TaMoSeSTe2 (P3m1)

TaMoSeSTe2 was built from WMoSe2Te2 (P3m1; itself made from WSe2 by substitution) by making a 1 + 1 superlattice of Se and S (0001) planes, then replacing W by Ta.

Method
VASP relaxed the cell in rev-vdW-DF2, with PBE PAW potentials (S, Se, Mo_sv, Te, Ta_pv), a 450 eV cutoff, Gaussian smearing of 0.1 eV. That geometry also served for PBEsol+SOC (GPAW).

Computing times, on virtual CPUs of a shared server
Method | k-points | One run
rev-vdW-DF2 (VASP) | 13×13×3 | not given
PBEsol+SOC (GPAW) | 13×13×3 | 2.8 min on 2 CPUs
r2SCAN (GPAW) | 13×13×3 | 3.2 min on 4 CPUs
One run is the wall time to compute the 6-atom cell from scratch, at fixed geometry with those k-points, plus any analysis of its bands, orbitals and charges, which differs between methods.

The density of states is a broadened average over interpolated bands, and can be 20% or more from the value at the Fermi level itself. The formation energy's elemental references include the S8 molecule.

Structure
The crystal is trigonal (P3m1). Its primitive cell in POSCAR format:
TaMoSeSTe2
1.0
1.7282 2.9933 0
1.7282 -2.9933 0
0 0 -13.2047
S Se Mo Te Ta
1 1 1 2 1
Direct
0.3333 0.6667 0.6293
0 0 0.1187
0 0 0.7378
0.3333 0.6667 0.88
0 0 0.3908
0.3333 0.6667 0.2435

Properties
Formation energy (eV/atom): rev-vdW-DF2 gives −0.546
Volume per atom (Å³): rev-vdW-DF2 gives 22.77
Density of states at E_F (states/eV per atom): rev-vdW-DF2 gives 0.58, PBEsol+SOC gives 0.51

It has no band gap in rev-vdW-DF2.